Crystal record: Ag3AuCl4 (I4/mmm)

The starting structure is that of AgCl (Fm-3m), with 1/4 of the Ag replaced by Au in one ordered arrangement.

The geometry is from PBE (VASP, 520 eV cutoff) under symmetry constraints. Values from the machine-learned potential PET-OMat-S follow a separate relaxation.

Computing times, on virtual CPUs of a shared server
Method | k-points | One run
PBE (VASP) | 9×9×9 | 3.9 min on 2 CPUs
PET-OMat-S | n/a | under 1 s on 1 CPU
One run is the wall time to compute the 8-atom cell from scratch, at fixed geometry with those k-points, plus any analysis of its bands, orbitals and charges, which differs between methods.

A machine-learned potential finds that this structure, once disturbed, distorts and gains at least 113 meV per atom. The density of states is a broadened average over interpolated bands, and can be 20% or more from the value at the Fermi level itself.

data_Ag3AuCl4
_symmetry_space_group_name_H-M 'I4/mmm'
_symmetry_Int_Tables_number 139
_cell_length_a 5.457
_cell_length_b 5.457
_cell_length_c 11.973
_cell_angle_alpha 90
_cell_angle_beta 90
_cell_angle_gamma 90
loop_
_atom_site_label
_atom_site_fract_x
_atom_site_fract_y
_atom_site_fract_z
Cl1 0 0 0.2628
Cl2 0 0.5 0
Ag1 0 0.5 0.25
Ag2 0 0 0.5
Au1 0 0 0

Formation energy (eV/atom): PBE gives −0.283, PET-OMat-S gives −0.412
Volume per atom (Å³): PBE gives 22.28, PET-OMat-S gives 22.23
Bulk modulus (GPa): PET-OMat-S gives 37
Density of states at E_F (states/eV per atom): PBE gives 0.08

It has no band gap in PBE, and the states at the Fermi level are mainly Au d, Cl p and Au s. The tight-binding model GFN1-xTB disagrees on the band gap, giving 0.56 eV.

At 0 K, PET-OMat-S finds it unstable, with imaginary vibration in a supercell of 64 atoms (down to 231i cm⁻¹).